Relaxed structures: Ga2Al4N3P3

One point defect at a time was put into Ga2Al4N3P3: Al vacancy (site 2 of 4); Al vacancy (site 4 of 4). The perfect cell has 48 atoms. Its lattice was held, and the atoms relaxed.

Ga2Al4N3P3 (Cm), relaxed in r2SCAN:
{"group": "Cm", "cell": {"a": 18.14, "b": 3.493, "c": 5.703, "beta": 90.24}, "sites": [["Al", "2a", 0.0548, 0.5, 0.454], ["Al", "2a", 0.0944, 0, 0.0323], ["Al", "2a", 0.2938, 0.5, 0.963], ["Al", "2a", 0.3754, 0.5, 0.4599], ["Ga", "2a", 0.2381, 0, 0.5307], ["Ga", "2a", 0.4409, 0, 0.0324], ["N", "2a", 0.0483, 0.5, 0.1238], ["N", "2a", 0.2867, 0.5, 0.6295], ["N", "2a", 0.3878, 0.5, 0.1258], ["P", "2a", 0.115, 0, 0.627], ["P", "2a", 0.2249, 0, 0.1211], ["P", "2a", 0.4399, 0, 0.6206]]}

Ga2Al4N3P3 (Cm), relaxed in r2SCAN+D4:
{"group": "Cm", "cell": {"a": 18.081, "b": 3.481, "c": 5.687, "beta": 90.25}, "sites": [["Al", "2a", 0.0549, 0.5, 0.4539], ["Al", "2a", 0.0943, 0, 0.0325], ["Al", "2a", 0.2938, 0.5, 0.9629], ["Al", "2a", 0.3754, 0.5, 0.4596], ["Ga", "2a", 0.2381, 0, 0.5307], ["Ga", "2a", 0.4409, 0, 0.0325], ["N", "2a", 0.0483, 0.5, 0.1235], ["N", "2a", 0.2867, 0.5, 0.6295], ["N", "2a", 0.3878, 0.5, 0.1256], ["P", "2a", 0.1151, 0, 0.6273], ["P", "2a", 0.2248, 0, 0.1212], ["P", "2a", 0.4399, 0, 0.6208]]}

A neutral Al vacancy (site 2 of 4) in Ga2Al4N3P3 (Cm), 48-atom cell, relaxed in r2SCAN (doubtful: the result may have an error that comes from the set-up or the analysis):
47
Lattice="0.0119 -6.9862 5.7028 -0.0119 -6.9862 -5.7028 9.07 1.7465 0.0192" pbc="T T T"
N 2.08 -6.92 -4.992
Al 8.07 -7.052 -3.217
Al 8.073 -3.409 -3.229
Al 2.208 -6.956 -3.092
Al 2.237 -3.533 -3.1
Ga 4.705 -8.728 -2.722
Ga 4.807 -5.244 -2.299
N 3.811 -10.468 -2.198
P 7.073 -5.23 -2.201
P 1.035 -8.714 -2.117
P 6.904 -8.668 -2.061
N 3.833 -6.957 -2.131
P 1.017 -5.237 -2.108
N 3.847 -3.521 -2.126
P 6.911 -1.805 -2.052
Al 3.824 -10.521 -0.3
Al 3.755 0.067 -0.29
Al 3.688 -7.037 -0.21
Al 3.715 -3.469 -0.203
Ga 1.078 -12.155 0.177
P 5.484 -12.232 0.175
Ga 1.075 -8.744 0.246
Al 7.412 -8.566 0.235
Al 7.388 -5.244 0.162
Al 7.394 -1.893 0.247
Ga 1.053 -1.819 0.172
Ga 1.033 -5.258 0.25
P 5.014 -5.259 0.596
N 2.186 -10.483 0.705
P 5.024 -8.745 0.68
N 2.025 -6.996 0.722
N 2.074 -3.552 0.718
P 4.987 -1.709 0.672
N 8.416 -9.981 0.769
N 8.169 -6.856 0.85
N 8.389 -0.46 0.771
N 8.135 -3.621 0.853
Al 2.204 -7 2.609
Al 2.188 -3.481 2.608
Al 7.98 -6.967 2.762
Al 7.961 -3.521 2.766
Ga 4.684 -5.241 2.926
Ga 4.729 -8.735 2.991
P 1.062 -8.755 3.536
N 3.823 -7.003 3.513
P 1.038 -5.255 3.539
P 6.715 -5.247 3.969

A neutral Al vacancy (site 2 of 4) in Ga2Al4N3P3 (Cm), 48-atom cell, relaxed in PBEsol (doubtful: the result may have an error that comes from the set-up or the analysis):
47
Lattice="0.0139 -6.9752 5.7011 -0.0139 -6.9752 -5.7011 9.0576 1.7438 0.0225" pbc="T T T"
N 2.063 -6.918 -4.994
Al 8.054 -7.036 -3.225
Al 8.051 -3.407 -3.239
Al 2.195 -6.948 -3.091
Al 2.227 -3.533 -3.101
Ga 4.686 -8.715 -2.72
Ga 4.802 -5.237 -2.313
N 3.809 -10.456 -2.197
P 7.068 -5.221 -2.186
P 1.022 -8.703 -2.104
P 6.884 -8.643 -2.057
N 3.826 -6.947 -2.139
P 0.999 -5.23 -2.099
N 3.842 -3.518 -2.132
P 6.891 -1.812 -2.047
Al 3.821 -10.513 -0.298
Al 3.751 0.075 -0.287
Al 3.682 -7.027 -0.218
Al 3.713 -3.464 -0.209
P 5.486 -12.213 0.206
Ga 1.082 -12.142 0.176
Al 7.405 -8.546 0.24
Al 7.39 -5.235 0.169
Ga 1.067 -1.799 0.176
Ga 1.077 -8.736 0.26
Ga 1.033 -5.247 0.261
Al 7.392 -1.891 0.254
P 5.02 -5.253 0.596
N 2.177 -10.468 0.701
N 8.397 -9.986 0.748
P 5.023 -8.732 0.681
N 2.018 -6.983 0.716
N 2.068 -3.544 0.713
P 4.989 -1.704 0.67
N 8.377 -0.435 0.751
N 8.169 -6.847 0.858
N 8.133 -3.612 0.862
Al 2.207 -6.988 2.602
Al 2.186 -3.473 2.604
Al 7.963 -6.954 2.774
Al 7.942 -3.516 2.778
Ga 4.687 -5.232 2.927
Ga 4.713 -8.721 2.994
P 1.065 -8.741 3.539
N 3.826 -6.986 3.514
P 1.038 -5.247 3.541
P 6.712 -5.239 3.996

A neutral Al vacancy (site 2 of 4) in Ga2Al4N3P3 (Cm), 48-atom cell, relaxed in r2SCAN+D4 (doubtful: the result may have an error that comes from the set-up or the analysis):
47
Lattice="0.0124 -6.9614 5.6865 -0.0124 -6.9614 -5.6865 9.0403 1.7403 0.02" pbc="T T T"
N 2.065 -6.901 -4.978
Al 8.047 -7.023 -3.21
Al 8.046 -3.402 -3.223
Al 2.198 -6.932 -3.084
Al 2.227 -3.522 -3.092
Ga 4.689 -8.697 -2.717
Ga 4.803 -5.226 -2.368
N 3.802 -10.432 -2.189
P 7.056 -5.212 -2.184
P 1.034 -8.686 -2.107
P 6.881 -8.631 -2.054
N 3.827 -6.926 -2.138
P 1.01 -5.218 -2.099
N 3.841 -3.516 -2.133
P 6.887 -1.804 -2.045
Al 3.805 -10.478 -0.297
Al 3.738 0.061 -0.286
Al 3.681 -7 -0.22
Al 3.709 -3.468 -0.212
P 5.436 -12.188 0.205
Ga 1.071 -12.116 0.174
Al 7.384 -8.535 0.238
Al 7.363 -5.225 0.17
Ga 1.054 -1.806 0.172
Ga 1.07 -8.713 0.251
Ga 1.028 -5.238 0.254
Al 7.368 -1.886 0.251
P 5.003 -5.24 0.608
N 2.171 -10.445 0.703
P 5.005 -8.708 0.675
N 2.02 -6.969 0.715
N 2.069 -3.539 0.712
P 4.971 -1.709 0.667
N 8.378 -9.959 0.758
N 8.358 -0.448 0.761
N 8.143 -6.832 0.856
N 8.108 -3.607 0.859
Al 2.203 -6.973 2.597
Al 2.186 -3.469 2.597
Al 7.952 -6.94 2.767
Al 7.931 -3.51 2.77
Ga 4.681 -5.222 2.926
Ga 4.713 -8.704 2.98
P 1.063 -8.721 3.527
N 3.815 -6.977 3.506
P 1.037 -5.237 3.529
P 6.698 -5.229 3.998

A neutral Al vacancy (site 4 of 4) in Ga2Al4N3P3 (Cm), 48-atom cell, spin-polarized, relaxed in r2SCAN (doubtful: the result may have an error that comes from the set-up or the analysis):
47
Lattice="0.0119 -6.9862 5.7028 -0.0119 -6.9862 -5.7028 9.07 1.7465 0.0192" pbc="T T T"
Al 7.342 -5.301 -5.463
P 4.945 -5.782 -5.009
N 1.701 -6.983 -4.765
Al 8.111 -6.99 -3.11
Al 2.291 -3.493 -3.099
Al 8.077 -3.496 -3.11
Al 2.22 -6.98 -3.016
Ga 4.741 -8.685 -2.647
Ga 4.753 -5.289 -2.648
N 3.896 -10.504 -2.143
P 1.082 -8.781 -2.096
P 6.984 -8.722 -2.114
P 7.002 -5.251 -2.107
P 1.063 -5.191 -2.107
N 3.896 -3.476 -2.147
P 6.982 -1.763 -2.087
N 3.838 -6.981 -2.032
Al 3.707 -10.699 -0.26
Al 3.726 -3.278 -0.264
Al 3.757 -6.98 -0.142
Ga 1.054 -12.327 0.237
Ga 1.075 -8.762 0.221
Al 7.352 -8.762 0.199
Ga 1.081 -5.192 0.209
Al 7.387 -5.215 0.207
Ga 1.094 -1.655 0.229
Al 7.347 -1.695 0.231
P 4.992 -8.912 0.637
P 5.026 -5.051 0.64
N 2.052 -10.551 0.723
N 8.132 -10.486 0.724
N 2.015 -6.974 0.699
N 8.181 -6.996 0.744
N 8.192 -3.461 0.739
N 2.077 -3.429 0.722
P 4.951 -1.212 0.694
N 8.21 -0.028 0.726
Al 2.301 -6.978 2.584
Al 8.097 -6.995 2.626
Al 2.309 -3.499 2.605
Al 8.103 -3.487 2.613
Ga 4.783 -8.669 2.969
Ga 4.797 -5.295 2.973
N 3.966 -6.978 3.243
P 1.114 -8.721 3.561
P 1.105 -5.244 3.57
P 7.012 -5.232 3.618

A neutral Al vacancy (site 4 of 4) in Ga2Al4N3P3 (Cm), 48-atom cell, spin-polarized, relaxed in PBEsol (doubtful: the result may have an error that comes from the set-up or the analysis):
47
Lattice="0.0139 -6.9752 5.7011 -0.0139 -6.9752 -5.7011 9.0576 1.7438 0.0225" pbc="T T T"
Al 7.331 -5.29 -5.452
P 4.93 -5.779 -5.009
N 1.703 -6.973 -4.771
Al 8.1 -6.976 -3.114
Al 2.289 -3.488 -3.103
Al 8.067 -3.491 -3.112
Al 2.228 -6.97 -3.022
Ga 4.727 -8.674 -2.643
Ga 4.74 -5.277 -2.644
N 3.896 -10.487 -2.144
P 1.08 -8.764 -2.091
P 6.967 -8.704 -2.112
P 1.061 -5.186 -2.104
P 6.986 -5.243 -2.101
N 3.895 -3.471 -2.148
P 6.964 -1.765 -2.078
N 3.839 -6.97 -2.026
Al 3.701 -10.693 -0.262
Al 3.721 -3.264 -0.265
Al 3.754 -6.968 -0.135
Ga 1.053 -12.303 0.241
Ga 1.08 -8.748 0.227
Al 7.349 -8.743 0.204
Ga 1.083 -5.183 0.214
Al 7.388 -5.209 0.214
Ga 1.094 -1.658 0.231
Al 7.333 -1.699 0.242
P 4.989 -8.905 0.64
P 5.027 -5.036 0.644
N 2.042 -10.534 0.717
N 8.125 -10.469 0.716
N 2.006 -6.962 0.698
N 8.176 -6.985 0.74
N 8.186 -3.456 0.734
N 2.068 -3.425 0.716
P 4.935 -1.203 0.693
N 8.203 -0.029 0.717
Al 2.296 -6.966 2.585
Al 8.084 -6.987 2.628
Al 2.308 -3.493 2.599
Al 8.091 -3.481 2.613
Ga 4.77 -8.655 2.974
Ga 4.786 -5.286 2.977
N 3.958 -6.966 3.268
P 1.112 -8.711 3.566
P 1.101 -5.231 3.577
P 6.997 -5.224 3.624

A neutral Al vacancy (site 4 of 4) in Ga2Al4N3P3 (Cm), 48-atom cell, spin-polarized, relaxed in r2SCAN+D4 (doubtful: the result may have an error that comes from the set-up or the analysis):
47
Lattice="0.0124 -6.9614 5.6865 -0.0124 -6.9614 -5.6865 9.0403 1.7403 0.02" pbc="T T T"
Al 7.316 -5.281 -5.445
P 4.924 -5.763 -4.997
N 1.702 -6.959 -4.756
Al 8.085 -6.965 -3.103
Al 2.283 -3.481 -3.091
Al 8.051 -3.484 -3.102
Al 2.217 -6.956 -3.01
Ga 4.724 -8.656 -2.64
Ga 4.736 -5.268 -2.641
N 3.885 -10.466 -2.137
P 1.078 -8.748 -2.088
P 6.959 -8.69 -2.108
P 1.059 -5.174 -2.1
P 6.977 -5.232 -2.1
N 3.884 -3.464 -2.141
P 6.957 -1.758 -2.078
N 3.828 -6.956 -2.025
Al 3.697 -10.665 -0.259
Al 3.716 -3.263 -0.262
Al 3.747 -6.955 -0.139
Ga 1.052 -12.281 0.236
Ga 1.074 -8.731 0.223
Al 7.329 -8.729 0.199
Ga 1.079 -5.173 0.21
Al 7.364 -5.197 0.206
Ga 1.092 -1.651 0.227
Al 7.321 -1.691 0.232
P 4.977 -8.882 0.637
P 5.012 -5.031 0.64
N 2.044 -10.512 0.719
N 8.105 -10.449 0.72
N 8.155 -6.971 0.74
N 2.008 -6.949 0.698
N 2.068 -3.418 0.719
N 8.165 -3.449 0.735
P 4.929 -1.206 0.69
N 8.183 -0.028 0.722
Al 2.294 -6.954 2.579
Al 8.069 -6.971 2.618
Al 2.301 -3.486 2.596
Al 8.076 -3.475 2.605
Ga 4.766 -8.639 2.963
Ga 4.78 -5.276 2.966
N 3.952 -6.953 3.247
P 1.109 -8.691 3.552
P 1.1 -5.224 3.562
P 6.988 -5.213 3.611
